Relaxed structures: HfZrTaSi6

One point defect at a time was put into HfZrTaSi6: Zr vacancy; Hf vacancy; Hf-on-Ta antisite. The perfect cell has 36 atoms. Its lattice was held, and the atoms relaxed.

HfZrTaSi6 (P2), relaxed in PBEsol:
{"group": "P2", "cell": {"a": 4.852, "b": 6.739, "c": 4.871, "beta": 119.77}, "sites": [["Hf", "1b", 0, 0, 0.5], ["Si", "2e", 0.1596, 0.6631, 0.8434], ["Si", "2e", 0.1619, 0.3326, 0.3245], ["Si", "2e", 0.3171, 0.0043, 0.1567], ["Ta", "1c", 0.5, 0.3331, 0], ["Zr", "1d", 0.5, 0.6669, 0.5]]}

A neutral Zr vacancy in HfZrTaSi6 (P2), 36-atom cell, relaxed in r2SCAN:
{"group": "C2", "cell": {"a": 9.822, "b": 13.513, "c": 8.457, "beta": 90.34}, "sites": [["Hf", "4c", 0.1274, 0.7488, 0.2523], ["Hf", "4c", 0.1289, 0.2508, 0.2474], ["Si", "4c", 0.0008, 0.4184, 0.6604], ["Si", "4c", 0.0009, 0.9203, 0.6524], ["Si", "4c", 0.1148, 0.2493, 0.5808], ["Si", "4c", 0.1165, 0.7481, 0.5831], ["Si", "4c", 0.1177, 0.0785, 0.0727], ["Si", "4c", 0.1188, 0.5827, 0.4185], ["Si", "4c", 0.1211, 0.0842, 0.4169], ["Si", "4c", 0.1265, 0.7475, 0.9256], ["Si", "4c", 0.1299, 0.583, 0.0815], ["Si", "4c", 0.1347, 0.2483, 0.9208], ["Si", "4c", 0.2394, 0.9188, 0.8501], ["Si", "4c", 0.2466, 0.9191, 0.1526], ["Ta", "4c", 0.1275, 0.0865, 0.748], ["Ta", "4c", 0.1285, 0.5822, 0.7502], ["Zr", "2a", 0, 0.4168, 0], ["Zr", "4c", 0.2493, 0.9169, 0.4996]]}

A neutral Zr vacancy in HfZrTaSi6 (P2), 36-atom cell, relaxed in PBEsol:
{"group": "C2", "cell": {"a": 9.758, "b": 13.477, "c": 8.411, "beta": 90.26}, "sites": [["Hf", "4c", 0.1276, 0.7486, 0.2526], ["Hf", "4c", 0.129, 0.2507, 0.2475], ["Si", "4c", 0.0005, 0.4183, 0.662], ["Si", "4c", 0.0008, 0.9198, 0.6554], ["Si", "4c", 0.116, 0.2495, 0.581], ["Si", "4c", 0.1177, 0.7482, 0.5835], ["Si", "4c", 0.1181, 0.078, 0.0742], ["Si", "4c", 0.1198, 0.5825, 0.4182], ["Si", "4c", 0.1218, 0.0841, 0.4166], ["Si", "4c", 0.1243, 0.7496, 0.9246], ["Si", "4c", 0.1293, 0.5833, 0.0812], ["Si", "4c", 0.133, 0.2484, 0.9204], ["Si", "4c", 0.2407, 0.9188, 0.8473], ["Si", "4c", 0.2473, 0.9182, 0.1553], ["Ta", "4c", 0.1274, 0.0864, 0.748], ["Ta", "4c", 0.1285, 0.5823, 0.7506], ["Zr", "2a", 0, 0.4168, 0], ["Zr", "4c", 0.2491, 0.9168, 0.4996]]}

A neutral Hf vacancy in HfZrTaSi6 (P2), 36-atom cell, relaxed in r2SCAN:
{"group": "C2", "cell": {"a": 9.822, "b": 13.513, "c": 8.457, "beta": 90.34}, "sites": [["Hf", "2a", 0, 0.3752, 0], ["Hf", "4c", 0.2492, 0.8747, 0.5012], ["Si", "4c", 0.0032, 0.2098, 0.8294], ["Si", "4c", 0.0046, 0.7149, 0.8454], ["Si", "4c", 0.0075, 0.871, 0.6697], ["Si", "4c", 0.0075, 0.3725, 0.6688], ["Si", "4c", 0.121, 0.0451, 0.9065], ["Si", "4c", 0.1231, 0.5441, 0.5951], ["Si", "4c", 0.1258, 0.0441, 0.5935], ["Si", "4c", 0.1291, 0.5424, 0.9055], ["Si", "4c", 0.2342, 0.8725, 0.8343], ["Si", "4c", 0.2358, 0.3701, 0.824], ["Si", "4c", 0.2465, 0.208, 0.6693], ["Si", "4c", 0.2466, 0.7083, 0.6691], ["Ta", "2b", 0, 0.206, 0.5], ["Ta", "2b", 0, 0.7087, 0.5], ["Ta", "4c", 0.2473, 0.2077, 0.0008], ["Zr", "4c", 0.125, 0.0415, 0.2511], ["Zr", "4c", 0.1263, 0.5408, 0.2456]]}

A neutral Hf vacancy in HfZrTaSi6 (P2), 36-atom cell, relaxed in PBEsol:
{"group": "C2", "cell": {"a": 9.758, "b": 13.477, "c": 8.411, "beta": 90.26}, "sites": [["Hf", "2a", 0, 0.3752, 0], ["Hf", "4c", 0.2492, 0.8748, 0.5014], ["Si", "4c", 0.0032, 0.2094, 0.8302], ["Si", "4c", 0.0035, 0.7149, 0.8444], ["Si", "4c", 0.0058, 0.872, 0.6689], ["Si", "4c", 0.0065, 0.3727, 0.669], ["Si", "4c", 0.1206, 0.043, 0.9099], ["Si", "4c", 0.1229, 0.5438, 0.5932], ["Si", "4c", 0.1258, 0.044, 0.5926], ["Si", "4c", 0.1287, 0.5424, 0.9072], ["Si", "4c", 0.2369, 0.8727, 0.8355], ["Si", "4c", 0.2393, 0.371, 0.8263], ["Si", "4c", 0.2468, 0.7084, 0.669], ["Si", "4c", 0.2474, 0.2082, 0.6696], ["Ta", "2b", 0, 0.2064, 0.5], ["Ta", "2b", 0, 0.7091, 0.5], ["Ta", "4c", 0.2473, 0.2074, 0.001], ["Zr", "4c", 0.1251, 0.0419, 0.2518], ["Zr", "4c", 0.1265, 0.5408, 0.2456]]}

A neutral Hf-on-Ta antisite in HfZrTaSi6 (P2), 36-atom cell, relaxed in r2SCAN:
36
Lattice="-2.468 -6.7566 -4.2458 2.468 -6.7566 4.2458 -7.3363 0 4.2067" pbc="T T T"
Si -2.474 -6.798 -2.912
Zr -1.239 -4.514 -2.118
Si -4.896 -6.798 -1.353
Si -1.191 -8.997 -0.713
Si -3.758 -4.519 -0.676
Si -1.158 -2.249 -0.669
Hf -7.353 -6.75 -0.029
Hf -2.448 -6.764 -0.005
Si -3.744 -9.005 0.649
Si -6.058 -4.477 0.648
Si -1.144 -11.275 0.656
Si -1.149 -4.477 0.675
Si -3.711 -2.24 0.693
Si -4.911 -6.791 1.308
Si 0.001 -6.747 1.327
Zr -3.664 -11.27 2.098
Ta -6.125 -9.003 2.096
Hf -1.217 -9.007 2.113
Zr -3.684 -4.499 2.109
Ta -1.217 -2.255 2.113
Ta -6.114 -2.247 2.091
Si -7.334 -6.789 2.863
Si -2.435 -6.747 2.899
Si -6.18 -11.233 3.539
Si -6.202 -4.471 3.538
Si -3.617 -2.24 3.547
Si -3.648 -9.012 3.552
Si -1.285 -4.477 3.551
Hf 0.014 -6.764 4.231
Hf -4.885 -6.75 4.216
Si -6.122 -9.012 4.881
Si -3.569 -4.471 4.895
Si -6.153 -2.24 4.886
Si -2.436 -6.789 5.57
Zr -6.086 -4.499 6.324
Si -4.859 -6.791 7.125

A neutral Hf-on-Ta antisite in HfZrTaSi6 (P2), 36-atom cell, relaxed in PBEsol:
36
Lattice="-2.449 -6.7386 -4.2196 2.449 -6.7386 4.2196 -7.2939 0 4.1889" pbc="T T T"
Si -2.454 -6.775 -2.881
Zr -1.228 -4.502 -2.106
Si -4.866 -6.775 -1.354
Si -1.191 -8.976 -0.709
Si -3.721 -4.506 -0.676
Si -1.159 -2.244 -0.67
Hf -7.307 -6.731 -0.023
Hf -2.433 -6.745 -0.004
Si -1.151 -11.244 0.661
Si -3.713 -8.983 0.655
Si -6.032 -4.466 0.655
Si -1.156 -4.467 0.677
Si -3.681 -2.238 0.693
Si -4.878 -6.769 1.317
Si 0.001 -6.73 1.334
Zr -3.643 -11.24 2.09
Ta -6.089 -8.98 2.088
Hf -1.211 -8.983 2.102
Zr -3.661 -4.488 2.099
Ta -6.076 -2.241 2.085
Ta -1.211 -2.249 2.102
Si -7.292 -6.768 2.842
Si -2.424 -6.73 2.87
Si -6.134 -11.204 3.518
Si -3.633 -8.987 3.526
Si -6.153 -4.461 3.518
Si -1.266 -4.467 3.528
Si -3.606 -2.236 3.524
Hf -4.858 -6.732 4.197
Hf 0.01 -6.745 4.208
Si -6.083 -8.987 4.867
Si -3.564 -4.461 4.875
Si -6.11 -2.236 4.869
Si -2.424 -6.768 5.551
Zr -6.055 -4.488 6.294
Si -4.838 -6.769 7.076
